Relaxed structures: BAs

Sheets with different numbers of (0001) layers were taken from layered BAs, stacked as in the bulk. Each sheet stands free in vacuum, and its atoms and in-plane lattice relaxed.

A sheet of BAs (P3m1), 1 layer, relaxed in rev-vdW-DF2 (VASP):
2
Lattice="3.3877 0 0 -1.6939 2.9338 0 0 0 13.0482" pbc="T T F"
As 1.694 0.978 6.524
B 0 1.956 6.524

A sheet of BAs (P3m1), 2 layers, relaxed in rev-vdW-DF2 (VASP):
4
Lattice="3.3874 0 0 -1.6937 2.9336 0 0 0 16.6877" pbc="T T F"
As 1.694 0.978 6.474
B 0 1.956 6.536
B 0 0 10.222
As 0 1.956 10.177

A sheet of BAs (P3m1), 3 layers, relaxed in rev-vdW-DF2 (VASP):
6
Lattice="3.3879 0 0 -1.6939 2.934 0 0 0 20.412" pbc="T T F"
As 1.694 0.978 6.483
B 0 1.956 6.534
B 0 0 10.197
As 0 1.956 10.197
As 1.694 0.978 13.911
B 0 1.956 13.862

A sheet of BAs (P3m1), 4 layers, relaxed in rev-vdW-DF2 (VASP):
8
Lattice="3.3879 0 0 -1.694 2.934 0 0 0 24.0515" pbc="T T F"
As 1.694 0.978 6.473
B 0 1.956 6.522
B 0 0 10.19
As 0 1.956 10.177
As 1.694 0.978 13.865
B 0 1.956 13.911
As 0 1.956 17.543
B 0 0 17.592
